Relaxed structures: HoPd2Si2

Films of HoPd2Si2 with (100) faces were cut to different thicknesses. Each has the bulk's composition, and bare surfaces. The in-plane lattice was held at the bulk's, and all atoms relaxed.

HoPd2Si2 (I4/mmm), spin-polarized, relaxed in PBEsol (VASP):
{"group": "I4/mmm", "cell": {"a": 4.097, "c": 9.933}, "sites": [["Ho", "2a", 0, 0, 0], ["Pd", "4d", 0, 0.5, 0.25], ["Si", "4e", 0, 0, 0.3831]]}

HoPd2Si2 (I4/mmm), spin-polarized, relaxed in r2SCAN (our DFT code):
{"group": "I4/mmm", "cell": {"a": 4.117, "c": 9.956}, "sites": [["Ho", "2a", 0, 0, 0], ["Pd", "4d", 0, 0.5, 0.25], ["Si", "4e", 0, 0, 0.3839]]}

HoPd2Si2 (I4/mmm), spin-polarized, relaxed in SCAN+rVV10 (VASP):
{"group": "I4/mmm", "cell": {"a": 4.099, "c": 9.801}, "sites": [["Ho", "2a", 0, 0, 0], ["Pd", "4d", 0, 0.5, 0.25], ["Si", "4e", 0, 0, 0.3825]]}

The (100) surface of HoPd2Si2 (I4/mmm), 4.1 Å film, spin-polarized, relaxed in PBEsol (VASP):
10
Lattice="9.9477 0 0 0 4.0861 0 0 0 15.0599" pbc="T T F"
Si 1.214 2.043 6.343
Si 8.733 2.043 6.343
Pd 2.387 0 6.631
Pd 7.56 0 6.631
Ho 4.974 2.043 6.815
Ho 0 0 8.245
Pd 2.587 2.043 8.429
Pd 7.361 2.043 8.429
Si 3.759 0 8.716
Si 6.188 0 8.716
